Relaxed structures: GaAlN2

In GaAlN2, every Ga atom was replaced by B or Sc. Each began in the structure of GaAlN2, and the atoms and the lattice relaxed within its symmetry.

GaAlN2 (R3m), relaxed in LDA (ABINIT):
{"group": "R3m", "cell": {"a": 3.107, "c": 30.448}, "sites": [["Al", "3a", 0, 0, 0.2509], ["Al", "3a", 0, 0, 0.9992], ["Ga", "3a", 0, 0, 0.5008], ["Ga", "3a", 0, 0, 0.7491], ["N", "3a", 0, 0, 0.1895], ["N", "3a", 0, 0, 0.4376], ["N", "3a", 0, 0, 0.6855], ["N", "3a", 0, 0, 0.9375]]}

BAlN2 (R3m), relaxed in LDA (ABINIT):
{"group": "R3m", "cell": {"a": 2.816, "c": 27.717}, "sites": [["Al", "3a", 0, 0, 0.0051], ["Al", "3a", 0, 0, 0.2455], ["B", "3a", 0, 0, 0.4932], ["B", "3a", 0, 0, 0.7527], ["N", "3a", 0, 0, 0.1782], ["N", "3a", 0, 0, 0.4383], ["N", "3a", 0, 0, 0.6982], ["N", "3a", 0, 0, 0.9389]]}

ScAlN2 (R3m), relaxed in PBEsol (VASP):
{"group": "R3m", "cell": {"a": 3.247, "c": 32.416}, "sites": [["Al", "3a", 0, 0, 0.2528], ["Al", "3a", 0, 0, 0.9962], ["N", "3a", 0, 0, 0.1945], ["N", "3a", 0, 0, 0.438], ["N", "3a", 0, 0, 0.6811], ["N", "3a", 0, 0, 0.9376], ["Sc", "3a", 0, 0, 0.5031], ["Sc", "3a", 0, 0, 0.7467]]}

ScAlN2 (R3m), relaxed in LDA (ABINIT):
{"group": "R3m", "cell": {"a": 3.212, "c": 32.113}, "sites": [["Al", "3a", 0, 0, 0.2528], ["Al", "3a", 0, 0, 0.9962], ["N", "3a", 0, 0, 0.1945], ["N", "3a", 0, 0, 0.438], ["N", "3a", 0, 0, 0.6811], ["N", "3a", 0, 0, 0.9376], ["Sc", "3a", 0, 0, 0.503], ["Sc", "3a", 0, 0, 0.7467]]}

ScAlN2 (R3m), held on the lattice of GaAlN2, relaxed in PBEsol (VASP):
{"group": "R3m", "cell": {"a": 3.138, "c": 30.744}, "sites": [["Al", "3a", 0, 0, 0.0033], ["Al", "3a", 0, 0, 0.7465], ["N", "3a", 0, 0, 0.0627], ["N", "3a", 0, 0, 0.3195], ["N", "3a", 0, 0, 0.5622], ["N", "3a", 0, 0, 0.8055], ["Sc", "3a", 0, 0, 0.2535], ["Sc", "3a", 0, 0, 0.4969]]}

ScAlN2 (R3m), held on the lattice of GaAlN2, relaxed in LDA (ABINIT):
{"group": "R3m", "cell": {"a": 3.107, "c": 30.449}, "sites": [["Al", "3a", 0, 0, 0.0033], ["Al", "3a", 0, 0, 0.7464], ["N", "3a", 0, 0, 0.0626], ["N", "3a", 0, 0, 0.3195], ["N", "3a", 0, 0, 0.5623], ["N", "3a", 0, 0, 0.8054], ["Sc", "3a", 0, 0, 0.2535], ["Sc", "3a", 0, 0, 0.497]]}
